Computed properties of Zr2AuCu (Pmm2)

This crystal was built from Zr2AuZn (Pmm2) by replacing Zn by Cu.

Method
We optimised the atoms and lattice with plane-wave r2SCAN in our DFT code, keeping the symmetry. For comparison we relaxed it with PBEsol (our DFT code).

Computing times, on virtual CPUs of a shared AMD EPYC server
Method | k-points | One run
r2SCAN (our DFT code) | 12×8×7 | 72 s on 1 CPU
PBEsol (our DFT code) | 12×8×7 | 53 s on 1 CPU
r2SCAN+rVV10 (VASP) | 12×8×7 | not given
HSE06 (our DFT code) | 10×7×6 | 2 min on 4 CPUs
HSE12s+SOC (our DFT code) | 10×7×6 | 6.6 min on 12 CPUs
One run is the wall time to compute the 4-atom cell from scratch, at fixed geometry with those k-points, plus any analysis of its bands, orbitals and charges, which differs between methods.

The plasma energy is the unscreened one, from the bands' slopes on the Fermi surface, which was sampled on a fine grid of its own, and not on the k-mesh. It is not the plasmon's energy, which is shifted by transitions between bands. Among metals that have been measured, Drude fits to optical data mostly come within 10% of such values for simple and noble metals. They are up to about 40% lower for transition metals and their compounds, and lower still for strongly correlated ones. The mean over directions is a root mean square. Spin-orbit coupling can matter with Au: in tests on metals with 5d elements, it lowered the plasma energy by 5% typically and 17% at most. The product ρλ of resistivity and mean free path follows from the Fermi surface alone, which was sampled on a fine grid of its own, and not on the k-mesh. It assumes one mean free path λ for all electrons, and gives neither ρ nor λ by itself. The smaller it is, the less resistivity a thin film's or wire's surfaces add. As a guide to real films it is rough: among metals that have been measured, fits to resistivity against thickness match it for some, and are larger for most, at times tenfold. The mean over directions is a harmonic one. Spin-orbit coupling can matter with Au: in tests on W and Pt, it raised ρλ by 10 to 25%.

Structure
data_Zr2AuCu
_symmetry_space_group_name_H-M 'Pmm2'
_symmetry_Int_Tables_number 25
_cell_length_a 3.224
_cell_length_b 4.63
_cell_length_c 4.976
_cell_angle_alpha 90
_cell_angle_beta 90
_cell_angle_gamma 90
loop_
_atom_site_label
_atom_site_fract_x
_atom_site_fract_y
_atom_site_fract_z
Cu1 0.5 0.5 0.8879
Zr1 0 0 0.9899
Zr2 0 0.5 0.4219
Au1 0.5 0 0.5209

Properties
Method | Formation energy (eV/atom) | Volume per atom (Å³) | Drude plasma energy (mean over directions), in eV | Resistivity times mean free path, ρλ (mean over directions), in 10⁻¹⁶ Ω m²
r2SCAN | −0.303 | 18.57 | 4.11 | 10.6
PBEsol | −0.317 | 18.01 | 4.40 | 10.0

It has no band gap in r2SCAN, and the states at the Fermi level are mainly Zr d. It has none in HSE06 or HSE12s+SOC either.

Stability
At 0 K, PBEsol finds an imaginary vibration in a supercell of 96 atoms, which may only come from too few k-points.